Orthorhombic Ba2Au2Zn from first principles

This crystal was modelled from Ba2Rh2Zn (Immm) by replacing Rh by Au.

We optimised the atoms and lattice with plane-wave r2SCAN in our DFT code, keeping the symmetry. For comparison we relaxed it with PBEsol (our DFT code).

Computing times, on virtual CPUs of a shared AMD EPYC server
Method | k-points | One run
r2SCAN (our DFT code) | 10×10×10 | 2.8 min on 1 CPU
PBEsol (our DFT code) | 10×10×10 | 2 min on 1 CPU
r2SCAN+D3(BJ)-ATM (our DFT code) | 10×10×10 | 1.7 min on 1 CPU
TM (VASP) | 10×10×10 | not given
HSE06 (our DFT code) | 8×8×8 | 93 s on 8 CPUs
HSE03 (our DFT code) | 8×8×8 | 2 min on 8 CPUs
One run is the wall time to compute the 5-atom cell from scratch, at fixed geometry with those k-points, plus any analysis of its bands, orbitals and charges, which differs between methods.

The plasma energy is the unscreened one, from the bands' slopes on the Fermi surface, which was sampled on a fine grid of its own, and not on the k-mesh. It is not the plasmon's energy, which is shifted by transitions between bands. Among metals that have been measured, Drude fits to optical data mostly come within 10% of such values for simple and noble metals. They are up to about 40% lower for transition metals and their compounds, and lower still for strongly correlated ones. The mean over directions is a root mean square. Spin-orbit coupling can matter with Au: in tests on metals with 5d elements, it lowered the plasma energy by 5% typically and 17% at most. The resistivity is only the part that phonons cause in a perfect, ordered crystal, by the Boltzmann equation with harmonic phonons and no thermal expansion. In tests, half of 74 compounds measured 1.1 to 2 times r2SCAN's value, or 1.2 to 2.1 times PBEsol's, in part from their defects. A quarter measured more, carbides often several times as much, and a few about a third less than was computed. Spin-orbit coupling is left out, and can matter with Au: in tests with Ta, W, Re, Ir and Pt, leaving it out put the resistivity 4 to 36% low. The mean over directions is the inverse of the mean conductivity, and is near a polycrystal's value.

Property | r2SCAN | PBEsol
Formation energy (eV/atom) | −0.614 | −0.535
Volume per atom (Å³) | 29.79 | 28.28
Resistivity from phonons at 300 K (mean over directions), in μΩ cm | 45.7 | 42.4
Drude plasma energy (mean over directions), in eV | 3.14 | 3.34

It has no band gap in r2SCAN. It has none in HSE06 or HSE03 either.

At 0 K, r2SCAN finds no imaginary vibration in a supercell of 320 atoms.

The crystal is orthorhombic (Immm). Its primitive cell in extended XYZ format, in Å:
5
Lattice="-2.1862 3.5123 4.8502 2.1862 -3.5123 4.8502 2.1862 3.5123 -4.8502" pbc="T T T"
Zn 2.186 0 0
Au 0 1.569 0
Au 0 5.456 0
Ba 0 0 3.017
Ba 0 0 6.683